Computed properties of CsGa6 (Pm-3m)

CsGa6 was modelled from KB6 (Pm-3m) by replacing B by Ga, then replacing K by Cs.

How was it computed?
The geometry is from r2SCAN (our DFT code, 500 eV cutoff) under symmetry constraints. Values from PBEsol (our DFT code) and the machine-learned potential SevenNet-l3i5 follow a separate relaxation.

Computing times, on virtual CPUs of a shared AMD EPYC server
Method | k-points | One run
r2SCAN (our DFT code) | 6×6×6 | 36 s on 1 CPU
r2SCAN (VASP) | 6×6×6 | not given
PBEsol (our DFT code) | 6×6×6 | 19 s on 1 CPU
LAK (VASP) | 6×6×6 | not given
HSE06 (our DFT code) | 6×6×6 | 28 s on 6 CPUs
SevenNet-l3i5 | n/a | under 1 s on 1 CPU
One run is the wall time to compute the 7-atom cell from scratch, at fixed geometry with those k-points, plus any analysis of its bands, orbitals and charges, which differs between methods.

A machine-learned potential finds that this structure, once disturbed, distorts and gains at least 5 meV per atom. The density of states is a broadened average over interpolated bands, and can be 20% or more from the value at the Fermi level itself.

Where are the atoms?
data_CsGa6
_symmetry_space_group_name_H-M 'Pm-3m'
_symmetry_Int_Tables_number 221
_cell_length_a 6.004
_cell_length_b 6.004
_cell_length_c 6.004
_cell_angle_alpha 90
_cell_angle_beta 90
_cell_angle_gamma 90
loop_
_atom_site_label
_atom_site_fract_x
_atom_site_fract_y
_atom_site_fract_z
Ga1 0.1962 0.5 0.5
Cs1 0 0 0

What does the calculation predict?
Property | r2SCAN | PBEsol | SevenNet-l3i5
Formation energy (eV/atom) | −0.069 | 0.008 | 0.022
Volume per atom (Å³) | 30.92 | 30.78 | 34.70
Bulk modulus (GPa) | n/a | 34 | n/a
Density of states at E_F (states/eV per atom) | 0.39 | 0.41 | n/a
Shear modulus (GPa) | n/a | 10 | n/a
Debye temperature from elasticity (K) | n/a | 162 | n/a

It has no band gap in r2SCAN, and the states at the Fermi level are mainly Ga p. It has none in HSE06 either.

What is known of its stability?
At 0 K, PBEsol finds no imaginary vibration at the zone centre, though vdW-DF2 in the program VASP finds it unstable, with imaginary vibration at the zone centre (down to 48i cm⁻¹).